Relaxed structures: Yb4As3

One point defect at a time was put into Yb4As3: Yb vacancy; H interstitial. The perfect cell has 28 atoms. Its lattice was held, and the atoms relaxed.

A neutral H interstitial in Yb4As3 (I-43d), 28-atom cell, relaxed in r2SCAN (VASP):
{"group": "P-4", "cell": {"a": 8.769, "c": 8.769}, "sites": [["As", "1b", 0, 0, 0.5], ["As", "1c", 0.5, 0.5, 0], ["As", "2g", 0, 0.5, 0.7512], ["As", "4h", 0.1218, 0.7489, 0.1274], ["As", "4h", 0.2511, 0.374, 0.3745], ["H", "1d", 0.5, 0.5, 0.5], ["Yb", "4h", 0.0702, 0.6775, 0.4496], ["Yb", "4h", 0.0712, 0.8217, 0.8046], ["Yb", "4h", 0.1783, 0.4282, 0.0517], ["Yb", "4h", 0.3224, 0.4267, 0.6958]]}

A neutral H interstitial in Yb4As3 (I-43d), 28-atom cell, relaxed in PBEsol (VASP):
{"group": "P-4", "cell": {"a": 8.689, "c": 8.689}, "sites": [["As", "1b", 0, 0, 0.5], ["As", "1c", 0.5, 0.5, 0], ["As", "2g", 0, 0.5, 0.7513], ["As", "4h", 0.1219, 0.7487, 0.1274], ["As", "4h", 0.2526, 0.3747, 0.3748], ["H", "1d", 0.5, 0.5, 0.5], ["Yb", "4h", 0.0698, 0.6767, 0.4502], ["Yb", "4h", 0.0718, 0.8222, 0.8039], ["Yb", "4h", 0.1778, 0.4273, 0.0515], ["Yb", "4h", 0.3228, 0.4252, 0.6972]]}
